Computed properties of Co4Mn2GaSi (P4/mmm)

Co4Mn2GaSi was modelled from Co2MnGa (Fm-3m) by making a 1 + 1 superlattice of Ga and Si (001) planes.

Method
VASP relaxed the cell in PBEsol, with PBE PAW potentials (Si, Mn_pv, Co, Ga_d), a 500 eV cutoff, Gaussian smearing of 0.1 eV. That geometry also served for LDA (Quantum ESPRESSO). A copy was also relaxed with the machine-learned potential PET-OMat-S.

Computing times, on virtual CPUs of a shared Intel Xeon server
Method | k-points | One run
PBEsol (VASP) | 10×10×7 | not given
LDA (Quantum ESPRESSO) | 10×10×7 | 3.7 min on 8 CPUs
r2SCAN (VASP) | 10×10×7 | not given
PET-OMat-S | n/a | under 1 s on 1 CPU
One run is the wall time to compute the 8-atom cell from scratch, at fixed geometry with those k-points, plus any analysis of its bands, orbitals and charges, which differs between methods.

The formation energy's elemental references include antiferromagnetic fcc Mn. The density of states is a broadened average over interpolated bands, and can be 20% or more from the value at the Fermi level itself. The spins were started parallel, and another order may lie lower.

Structure
data_Co4Mn2GaSi
_symmetry_space_group_name_H-M 'P4/mmm'
_symmetry_Int_Tables_number 123
_cell_length_a 3.948
_cell_length_b 3.948
_cell_length_c 5.618
_cell_angle_alpha 90
_cell_angle_beta 90
_cell_angle_gamma 90
loop_
_atom_site_label
_atom_site_fract_x
_atom_site_fract_y
_atom_site_fract_z
Mn1 0.5 0.5 0
Mn2 0 0 0.5
Co1 0 0.5 0.2401
Si1 0 0 0
Ga1 0.5 0.5 0.5

Properties
Formation energy (eV/atom): PBEsol gives −0.384, PET-OMat-S gives −0.363
Spin moment per atom (μB): PBEsol gives 1.13, LDA gives 1.13
Volume per atom (Å³): PBEsol gives 10.95, PET-OMat-S gives 11.43
Bulk modulus (GPa): PET-OMat-S gives 202
Density of states within 0.4 eV of E_F (states/eV per atom): PBEsol gives 0.46, LDA gives 0.54

It has no band gap in PBEsol, and the states at the Fermi level are mainly Co d and Mn d.

Stability
At 0 K, PET-OMat-S finds no imaginary vibration in a supercell of 64 atoms.